Trigonal Li2NbOsN6 from first principles

Li2NbOsN6 was derived from LiOsO3 (R-3c) by replacing 50% of the Os by Nb in an ordered pattern, then replacing O by N.

VASP relaxed the cell in PBEsol, with PBE PAW potentials (Li_sv, N, Nb_sv, Os), a 520 eV cutoff, Gaussian smearing of 0.1 eV. A copy was also relaxed with the machine-learned potential MACE-MPA-0.

Computing times, on virtual CPUs of a shared server
Method | k-points | One run
PBEsol (VASP) | 8×8×8 | 2.1 min on 2 CPUs
MACE-MPA-0 | n/a | under 1 s on 1 CPU
One run is the wall time to compute the 10-atom cell from scratch, at fixed geometry with those k-points, plus any analysis of its bands, orbitals and charges, which differs between methods.

A machine-learned potential finds that this structure, once disturbed, distorts and gains at least 416 meV per atom. The density of states is a broadened average over interpolated bands, and can be 20% or more from the value at the Fermi level itself.

data_Li2NbOsN6
_symmetry_space_group_name_H-M 'R-3'
_symmetry_Int_Tables_number 148
_cell_length_a 5.318
_cell_length_b 5.318
_cell_length_c 14.288
_cell_angle_alpha 90
_cell_angle_beta 90
_cell_angle_gamma 120
loop_
_atom_site_label
_atom_site_fract_x
_atom_site_fract_y
_atom_site_fract_z
Li1 0 0 0.2183
N1 0.1046 0.3366 0.0879
Nb1 0 0 0
Os1 0 0 0.5

At 0 K, MACE-MPA-0 finds it unstable, with imaginary vibration at the zone centre (down to 179i cm⁻¹). In PBEsol it is unstable against its elements.

Property | Method and value
Formation energy (eV/atom) | PBEsol gives 0.292, MACE-MPA-0 gives 0.209
Volume per atom (Å³) | PBEsol gives 11.67, MACE-MPA-0 gives 12.30
Bulk modulus (GPa) | MACE-MPA-0 gives 67
Density of states at E_F (states/eV per atom) | PBEsol gives 0.59

It has no band gap in PBEsol, and the states at the Fermi level are mainly N p.